Relaxed structures: ScVO4

In ScVO4, one Sc atom in 10 was replaced by Ru or Te. All runs used one cell of 60 atoms, in which the atoms and the lattice relaxed.

Ru substituting for Sc in ScVO4 (I41/a), 1 in 10, spin-polarized, relaxed in r2SCAN:
{"group": "C2", "cell": {"a": 15.098, "b": 10.695, "c": 10.707, "beta": 133.62}, "sites": [["O", "4c", 0.0203, 0.7234, 0.3918], ["O", "4c", 0.0209, 0.6304, 0.8859], ["O", "4c", 0.0256, 0.4762, 0.3562], ["O", "4c", 0.0286, 0.8797, 0.8445], ["O", "4c", 0.0685, 0.3822, 0.949], ["O", "4c", 0.0722, 0.9694, 0.4558], ["O", "4c", 0.0792, 0.1315, 0.9065], ["O", "4c", 0.0799, 0.2178, 0.4054], ["O", "4c", 0.1201, 0.217, 0.1861], ["O", "4c", 0.1203, 0.1316, 0.6891], ["O", "4c", 0.1271, 0.971, 0.1413], ["O", "4c", 0.1391, 0.3706, 0.6545], ["O", "4c", 0.1686, 0.4658, 0.2566], ["O", "4c", 0.1744, 0.7121, 0.2024], ["O", "4c", 0.1753, 0.883, 0.7599], ["O", "4c", 0.1774, 0.6356, 0.704], ["O", "4c", 0.2186, 0.6343, 0.4886], ["O", "4c", 0.2228, 0.7192, 0.9935], ["O", "4c", 0.2263, 0.8815, 0.4398], ["O", "4c", 0.2282, 0.4719, 0.9422], ["Ru", "2b", 0, 0.5904, 0.5], ["Sc", "2a", 0, 0.7961, 0], ["Sc", "4c", 0.0969, 0.2997, 0.7925], ["Sc", "4c", 0.1006, 0.0513, 0.2999], ["Sc", "4c", 0.1984, 0.5504, 0.1005], ["Sc", "4c", 0.2037, 0.804, 0.6012], ["V", "2a", 0, 0.2977, 0], ["V", "2b", 0, 0.0539, 0.5], ["V", "4c", 0.0977, 0.552, 0.3044], ["V", "4c", 0.1045, 0.7975, 0.8063], ["V", "4c", 0.1995, 0.0578, 0.0996], ["V", "4c", 0.2038, 0.2885, 0.6036]]}

Ru substituting for Sc in ScVO4 (I41/a), 1 in 10, spin-polarized, relaxed in PBEsol:
{"group": "C2", "cell": {"a": 14.771, "b": 10.598, "c": 10.56, "beta": 131.93}, "sites": [["O", "4c", 0.0243, 0.7225, 0.3943], ["O", "4c", 0.027, 0.479, 0.3587], ["O", "4c", 0.0273, 0.633, 0.8888], ["O", "4c", 0.0293, 0.879, 0.8435], ["O", "4c", 0.0672, 0.3807, 0.9502], ["O", "4c", 0.0722, 0.97, 0.4579], ["O", "4c", 0.0725, 0.1334, 0.9031], ["O", "4c", 0.076, 0.2168, 0.4043], ["O", "4c", 0.1251, 0.1326, 0.6924], ["O", "4c", 0.1272, 0.2142, 0.1893], ["O", "4c", 0.1277, 0.9711, 0.1402], ["O", "4c", 0.1404, 0.3704, 0.6553], ["O", "4c", 0.168, 0.4663, 0.2591], ["O", "4c", 0.1699, 0.7095, 0.2017], ["O", "4c", 0.1715, 0.6368, 0.7005], ["O", "4c", 0.1763, 0.8818, 0.7633], ["O", "4c", 0.2235, 0.6366, 0.4922], ["O", "4c", 0.2248, 0.8806, 0.4372], ["O", "4c", 0.2281, 0.4739, 0.9402], ["O", "4c", 0.2295, 0.7171, 0.9976], ["Ru", "2b", 0, 0.5897, 0.5], ["Sc", "2a", 0, 0.7947, 0], ["Sc", "4c", 0.0967, 0.2982, 0.7932], ["Sc", "4c", 0.1015, 0.0517, 0.3006], ["Sc", "4c", 0.1991, 0.5508, 0.101], ["Sc", "4c", 0.203, 0.8035, 0.6014], ["V", "2a", 0, 0.2884, 0], ["V", "2b", 0, 0.0611, 0.5], ["V", "4c", 0.098, 0.5602, 0.3045], ["V", "4c", 0.105, 0.7894, 0.8074], ["V", "4c", 0.1988, 0.0655, 0.099], ["V", "4c", 0.2042, 0.2828, 0.6034]]}

Ru substituting for Sc in ScVO4 (I41/a), 1 in 10, spin-polarized, relaxed in r2SCAN+D3(BJ)-ATM:
{"group": "C2", "cell": {"a": 15.046, "b": 10.648, "c": 10.68, "beta": 133.47}, "sites": [["O", "4c", 0.0207, 0.7228, 0.392], ["O", "4c", 0.0214, 0.6311, 0.8861], ["O", "4c", 0.0255, 0.4757, 0.3559], ["O", "4c", 0.0286, 0.88, 0.8441], ["O", "4c", 0.0684, 0.3825, 0.9491], ["O", "4c", 0.0722, 0.9691, 0.4561], ["O", "4c", 0.0786, 0.132, 0.9061], ["O", "4c", 0.0795, 0.2175, 0.4053], ["O", "4c", 0.1208, 0.2164, 0.1864], ["O", "4c", 0.1208, 0.1322, 0.6894], ["O", "4c", 0.127, 0.9706, 0.141], ["O", "4c", 0.139, 0.3715, 0.6542], ["O", "4c", 0.1686, 0.4656, 0.2566], ["O", "4c", 0.1741, 0.7119, 0.2024], ["O", "4c", 0.1753, 0.8831, 0.7601], ["O", "4c", 0.1769, 0.6358, 0.7039], ["O", "4c", 0.219, 0.6346, 0.489], ["O", "4c", 0.2234, 0.7187, 0.994], ["O", "4c", 0.2262, 0.8818, 0.4397], ["O", "4c", 0.2283, 0.4716, 0.9422], ["Ru", "2b", 0, 0.5895, 0.5], ["Sc", "2a", 0, 0.7963, 0], ["Sc", "4c", 0.0969, 0.2999, 0.7925], ["Sc", "4c", 0.1007, 0.0512, 0.3001], ["Sc", "4c", 0.1985, 0.5504, 0.1006], ["Sc", "4c", 0.2035, 0.8039, 0.6011], ["V", "2a", 0, 0.2969, 0], ["V", "2b", 0, 0.0547, 0.5], ["V", "4c", 0.0977, 0.5527, 0.3042], ["V", "4c", 0.1045, 0.7966, 0.8063], ["V", "4c", 0.1993, 0.0584, 0.0994], ["V", "4c", 0.2037, 0.2882, 0.6036]]}

Te substituting for Sc in ScVO4 (I41/a), 1 in 10, spin-polarized, relaxed in r2SCAN:
{"group": "I-4", "cell": {"a": 10.882, "c": 10.64}, "sites": [["O", "8g", 0.0182, 0.8715, 0.8301], ["O", "8g", 0.0186, 0.3725, 0.9167], ["O", "8g", 0.029, 0.815, 0.0835], ["O", "8g", 0.0302, 0.3173, 0.6668], ["O", "8g", 0.0712, 0.3828, 0.168], ["O", "8g", 0.0719, 0.8833, 0.582], ["O", "8g", 0.0811, 0.3269, 0.4185], ["O", "8g", 0.0834, 0.8276, 0.3323], ["O", "8g", 0.2176, 0.7729, 0.9184], ["O", "8g", 0.2181, 0.2724, 0.8315], ["Sc", "2d", 0, 0.5, 0.75], ["Sc", "8g", 0.1001, 0.2019, 0.2517], ["Sc", "8g", 0.1006, 0.7001, 0.5], ["Te", "2a", 0, 0, 0], ["V", "2b", 0, 0, 0.5], ["V", "2c", 0, 0.5, 0.25], ["V", "8g", 0.101, 0.6967, 0.9978], ["V", "8g", 0.1018, 0.2008, 0.7489]]}

Te substituting for Sc in ScVO4 (I41/a), 1 in 10, spin-polarized, relaxed in PBEsol:
{"group": "I-4", "cell": {"a": 10.85, "c": 10.572}, "sites": [["O", "8g", 0.0186, 0.8716, 0.8303], ["O", "8g", 0.0188, 0.3727, 0.9161], ["O", "8g", 0.029, 0.8146, 0.0845], ["O", "8g", 0.0299, 0.3179, 0.6659], ["O", "8g", 0.0719, 0.3826, 0.1674], ["O", "8g", 0.0722, 0.8829, 0.5826], ["O", "8g", 0.081, 0.3268, 0.4178], ["O", "8g", 0.0829, 0.8271, 0.3333], ["O", "8g", 0.2176, 0.7731, 0.9177], ["O", "8g", 0.2184, 0.2729, 0.8321], ["Sc", "2d", 0, 0.5, 0.75], ["Sc", "8g", 0.1002, 0.202, 0.2519], ["Sc", "8g", 0.1006, 0.7003, 0.5001], ["Te", "2a", 0, 0, 0], ["V", "2b", 0, 0, 0.5], ["V", "2c", 0, 0.5, 0.25], ["V", "8g", 0.1009, 0.6965, 0.9977], ["V", "8g", 0.1019, 0.2008, 0.7486]]}

Te substituting for Sc in ScVO4 (I41/a), 1 in 10, spin-polarized, relaxed in r2SCAN+D3(BJ)-ATM:
{"group": "I-4", "cell": {"a": 10.862, "c": 10.602}, "sites": [["O", "8g", 0.0183, 0.8713, 0.8303], ["O", "8g", 0.0188, 0.3725, 0.9164], ["O", "8g", 0.0291, 0.8152, 0.0838], ["O", "8g", 0.0304, 0.3174, 0.6664], ["O", "8g", 0.0711, 0.3827, 0.1676], ["O", "8g", 0.0718, 0.8831, 0.5823], ["O", "8g", 0.081, 0.3269, 0.4182], ["O", "8g", 0.0833, 0.8276, 0.3326], ["O", "8g", 0.2178, 0.773, 0.9181], ["O", "8g", 0.2182, 0.2724, 0.8318], ["Sc", "2d", 0, 0.5, 0.75], ["Sc", "8g", 0.1001, 0.202, 0.2517], ["Sc", "8g", 0.1005, 0.7001, 0.5], ["Te", "2a", 0, 0, 0], ["V", "2b", 0, 0, 0.5], ["V", "2c", 0, 0.5, 0.25], ["V", "8g", 0.101, 0.6967, 0.9977], ["V", "8g", 0.1019, 0.2008, 0.7489]]}
